Computed properties of Co2Ni2CuAl5 (Pm)

Co2Ni2CuAl5 was modelled from Ir2Ni2CuAl5 (Pm; itself made from NiAl by substitution) by replacing Ir by Co.

We optimised the atoms and lattice with plane-wave PBEsol in VASP, keeping the symmetry. We then ran r2SCAN (VASP) on the result. For comparison we relaxed it with the machine-learned potential MACE-MPA-0.

Computing times, on virtual CPUs of a shared server
Method | k-points | One run
PBEsol (VASP) | 5×11×5 | 3.8 min on 4 CPUs
r2SCAN (VASP) | 5×11×5 | 6.4 min on 8 CPUs
MACE-MPA-0 | n/a | under 1 s on 1 CPU
One run is the wall time to compute the 10-atom cell from scratch, at fixed geometry with those k-points, plus any analysis of its bands, orbitals and charges, which differs between methods.

The density of states is a broadened average over interpolated bands, and can be 20% or more from the value at the Fermi level itself. The spins were started parallel, and another order may lie lower.

data_Co2Ni2CuAl5
_symmetry_space_group_name_H-M 'Pm'
_symmetry_Int_Tables_number 6
_cell_length_a 6.427
_cell_length_b 2.844
_cell_length_c 6.437
_cell_angle_alpha 90
_cell_angle_beta 90.01
_cell_angle_gamma 90
loop_
_atom_site_label
_atom_site_fract_x
_atom_site_fract_y
_atom_site_fract_z
Al1 0.8975 0.5 0.3088
Al2 0.1022 0.5 0.6922
Al3 0.3078 0.5 0.1004
Al4 0.5013 0.5 0.5045
Al5 0.6913 0.5 0.8939
Ni1 0.2011 0 0.3978
Ni2 0.6029 0 0.201
Cu1 0.9997 0 0.998
Co1 0.3962 0 0.8016
Co2 0.8 0 0.6017

At 0 K, MACE-MPA-0 finds no imaginary vibration in a supercell of 20 atoms.

Formation energy (eV/atom): PBEsol gives −0.565, MACE-MPA-0 gives −0.552
Spin moment per atom (μB): PBEsol gives 0.02, r2SCAN gives 0.17
Volume per atom (Å³): PBEsol gives 11.77, MACE-MPA-0 gives 12.02
Bulk modulus (GPa): MACE-MPA-0 gives 168
Density of states within 0.4 eV of E_F (states/eV per atom): PBEsol gives 0.48, r2SCAN gives 0.37

It has no band gap in PBEsol, and the states at the Fermi level are mainly Co d and Ni d.